Relaxed structures: TiSn3S7Se

One point defect at a time was put into TiSn3S7Se: S vacancy (site 1 of 3); Sn vacancy; Se interstitial. The perfect cell has 24 atoms. Its lattice was held, and the atoms relaxed.

A neutral S vacancy (site 1 of 3) in TiSn3S7Se (R3m), 24-atom cell, relaxed in r2SCAN (VASP):
23
Lattice="-3.7252 6.4522 0 3.7252 6.4522 0 -3.7252 2.1507 -11.6495" pbc="T T T"
Ti -3.914 6.54 -10.995
S -1.998 5.512 -9.556
S -3.746 8.495 -9.497
S 0.063 8.618 -9.446
S -1.81 11.868 -9.443
Sn -3.698 4.351 -8.062
Sn -5.56 7.505 -8.01
Sn -1.812 7.55 -8.031
S -1.741 3.323 -6.601
S -1.615 9.605 -6.473
Se -3.66 6.493 -6.394
S 0.033 6.677 -6.434
Ti 0.399 8.823 -5.292
S 1.687 7.506 -3.82
S 0.119 3.811 -3.654
S 0.013 10.515 -3.67
Sn -0.395 6.348 -2.426
Sn -1.797 2.962 -2.167
Sn -1.863 9.941 -1.957
S 1.496 5.578 -0.757
S 0.038 2.245 -0.551
S -1.968 5.087 -0.619
Se -0.111 8.585 -0.629

A neutral S vacancy (site 1 of 3) in TiSn3S7Se (R3m), 24-atom cell, relaxed in PBEsol (VASP):
23
Lattice="-3.7009 6.4101 0 3.7009 6.4101 0 -3.7009 2.1367 -11.4686" pbc="T T T"
Ti -3.892 6.509 -10.83
S -1.993 5.469 -9.457
S -3.728 8.453 -9.366
S 0.061 8.556 -9.338
S -1.825 11.79 -9.326
Sn -3.692 4.318 -7.944
Sn -5.534 7.453 -7.875
Sn -1.805 7.489 -7.909
S -1.713 3.326 -6.488
Se -3.647 6.439 -6.252
S 0.012 6.626 -6.297
S -1.624 9.536 -6.343
Ti 0.391 8.784 -5.216
S 1.686 7.426 -3.808
S 0.136 3.788 -3.631
S 0.026 10.468 -3.624
Sn -0.383 6.295 -2.388
Sn -1.764 2.915 -2.143
Sn -1.83 9.891 -1.911
S 1.496 5.579 -0.716
S -1.978 5.055 -0.614
Se -0.093 8.519 -0.568
S 0.06 2.223 -0.51

A neutral Sn vacancy in TiSn3S7Se (R3m), 24-atom cell, relaxed in r2SCAN (VASP):
23
Lattice="-3.7252 6.4522 0 3.7252 6.4522 0 -3.7252 2.1507 -11.6495" pbc="T T T"
Ti -3.428 6.624 -10.849
S -1.913 5.386 -9.495
S -3.742 8.555 -9.495
S -0.065 8.566 -9.476
S -1.675 11.938 -9.513
Sn -3.76 4.272 -8.027
Sn -5.631 7.512 -8.027
Sn -1.876 7.52 -7.998
S -2.083 3.099 -6.565
S -0.019 6.474 -6.521
S -1.853 9.651 -6.521
Se -3.74 6.443 -6.408
Ti -0.29 8.435 -5.197
S 0.777 4.75 -3.819
S -1.889 7.512 -3.73
S 1.504 8.286 -3.552
S 0.477 10.064 -3.552
Sn 0.039 6.448 -2.197
Sn -1.847 9.714 -2.197
S -0.442 2.86 -0.873
S -1.469 4.639 -0.873
S 1.926 5.414 -0.612
Se -0.673 8.215 -0.446

A neutral Sn vacancy in TiSn3S7Se (R3m), 24-atom cell, relaxed in PBEsol (VASP):
23
Lattice="-3.7009 6.4101 0 3.7009 6.4101 0 -3.7009 2.1367 -11.4686" pbc="T T T"
Ti -3.398 6.585 -10.689
S -1.88 5.327 -9.385
S -3.728 8.528 -9.385
S -0.072 8.505 -9.364
S -1.658 11.863 -9.403
Sn -3.735 4.244 -7.904
Sn -5.594 7.463 -7.904
Sn -1.864 7.471 -7.874
S -2.071 3.078 -6.429
S -0.01 6.406 -6.39
S -1.859 9.609 -6.39
Se -3.709 6.405 -6.269
Ti -0.296 8.376 -5.113
S 0.804 4.738 -3.81
S -1.896 7.452 -3.684
S 1.508 8.232 -3.489
S 0.482 10.01 -3.489
Sn 0.039 6.407 -2.161
Sn -1.834 9.651 -2.161
S -0.449 2.828 -0.869
S -1.476 4.607 -0.869
S 1.933 5.389 -0.588
Se -0.702 8.141 -0.371

A neutral Se interstitial in TiSn3S7Se (R3m), 24-atom cell, spin-polarized, relaxed in r2SCAN (VASP):
25
Lattice="-3.7252 6.4522 0 3.7252 6.4522 0 -3.7252 2.1507 -11.6495" pbc="T T T"
Se -5.556 9.697 -11.173
Ti -3.607 6.52 -10.907
S -1.68 11.935 -9.573
S -1.909 5.479 -9.52
S -3.66 8.512 -9.52
S -0.025 8.588 -9.493
Sn -3.717 4.314 -8.028
Sn -5.573 7.528 -8.028
Sn -1.813 7.556 -7.895
S -1.923 3.191 -6.573
S 0.057 6.575 -6.506
S -1.728 9.667 -6.506
Se -3.707 6.463 -6.392
Ti 0.068 8.642 -5.168
S 0.135 4.379 -3.802
S 1.871 7.612 -3.831
S 0.078 10.719 -3.831
S -1.656 7.647 -3.739
Sn -1.739 3.298 -2.497
Sn 0.154 6.494 -2.312
Sn -1.749 9.79 -2.312
S 0.137 2.283 -0.697
S 1.813 5.348 -0.726
S -1.679 5.429 -0.697
Se 0.156 8.693 -0.623

A neutral Se interstitial in TiSn3S7Se (R3m), 24-atom cell, spin-polarized, relaxed in PBEsol (VASP):
25
Lattice="-3.7009 6.4101 0 3.7009 6.4101 0 -3.7009 2.1367 -11.4686" pbc="T T T"
Se -5.493 9.649 -10.866
Ti -3.613 6.461 -10.793
S -1.684 11.848 -9.452
S -1.889 5.414 -9.427
S -3.658 8.477 -9.427
S -0.004 8.545 -9.401
Sn -3.699 4.288 -7.897
Sn -5.538 7.473 -7.897
Sn -1.809 7.502 -7.748
S -1.896 3.179 -6.447
S 0.052 6.508 -6.377
S -1.74 9.612 -6.377
Se -3.697 6.412 -6.228
Ti 0.065 8.584 -5.089
S 0.159 4.365 -3.785
S 1.873 7.556 -3.805
S 0.078 10.665 -3.805
S -1.659 7.589 -3.704
Sn -1.708 3.287 -2.476
Sn 0.15 6.46 -2.261
Sn -1.733 9.72 -2.261
S 0.109 2.27 -0.692
S 1.827 5.328 -0.687
S -1.68 5.37 -0.692
Se 0.177 8.649 -0.578
